Relaxed structures: KLaZr2O6

Hydrostatic pressure was applied to KLaZr2O6. The atoms and the lattice relaxed at each pressure.

KLaZr2O6 (P4/mmm), at 2.5 GPa, relaxed in PBEsol (VASP):
{"group": "P4/mmm", "cell": {"a": 4.072, "c": 8.274}, "sites": [["K", "1b", 0, 0, 0.5], ["La", "1a", 0, 0, 0], ["O", "1c", 0.5, 0.5, 0], ["O", "1d", 0.5, 0.5, 0.5], ["O", "4i", 0, 0.5, 0.2142], ["Zr", "2h", 0.5, 0.5, 0.2521]]}

KLaZr2O6 (P4/mmm), at 5 GPa, relaxed in PBEsol (VASP):
{"group": "P4/mmm", "cell": {"a": 4.051, "c": 8.244}, "sites": [["K", "1b", 0, 0, 0.5], ["La", "1a", 0, 0, 0], ["O", "1c", 0.5, 0.5, 0], ["O", "1d", 0.5, 0.5, 0.5], ["O", "4i", 0, 0.5, 0.2142], ["Zr", "2h", 0.5, 0.5, 0.2525]]}

KLaZr2O6 (P4/mmm), at 10 GPa, relaxed in PBEsol (VASP):
{"group": "P4/mmm", "cell": {"a": 4.013, "c": 8.189}, "sites": [["K", "1b", 0, 0, 0.5], ["La", "1a", 0, 0, 0], ["O", "1c", 0.5, 0.5, 0], ["O", "1d", 0.5, 0.5, 0.5], ["O", "4i", 0, 0.5, 0.2141], ["Zr", "2h", 0.5, 0.5, 0.2532]]}
